Crystal record: Cs2NaInI6 (P4/mmm)

This crystal was built from Cs2LiAlI6 (P4/mmm; itself made from CsPbI3 by substitution) by replacing Al by In, then replacing Li by Na.

PBEsol: plane-wave DFT (VASP), gave the structure
PET-OMAD-S: machine-learned potential, relaxed for itself

Computing times, on virtual CPUs of a shared server
Method | k-points | One run
PBEsol (VASP) | 6×6×3 | 4.3 min on 4 CPUs
PET-OMAD-S | n/a | under 1 s on 1 CPU
One run is the wall time to compute the 10-atom cell from scratch, at fixed geometry with those k-points, plus any analysis of its bands, orbitals and charges, which differs between methods.

A machine-learned potential finds that this structure, once disturbed, distorts and gains at least 64 meV per atom. The formation energy's elemental references include the I2 molecule.

The crystal is tetragonal (P4/mmm). Its primitive cell in fractional coordinates:
a, b, c = 6.017, 6.017, 12.012 Å; α, β, γ = 90°, 90°, 90°
Na 0 0 0.5
In 0 0 0
I 0 0.5 0
I 0.5 0 0
I 0 0 0.2312
I 0 0.5 0.5
I 0.5 0 0.5
I 0 0 0.7688
Cs 0.5 0.5 0.2872
Cs 0.5 0.5 0.7128

Cs has 4 I at 3.95 Å; Na has 6 I at 3.01 to 3.23 Å; In has 6 I at 2.78 to 3.01 Å.

At 0 K, PET-OMAD-S finds it unstable against strain.

Method | Formation energy (eV/atom) | Volume per atom (Å³)
PBEsol | −1.207 | 43.48
PET-OMAD-S | −1.161 | 43.74

It has no band gap in PBEsol.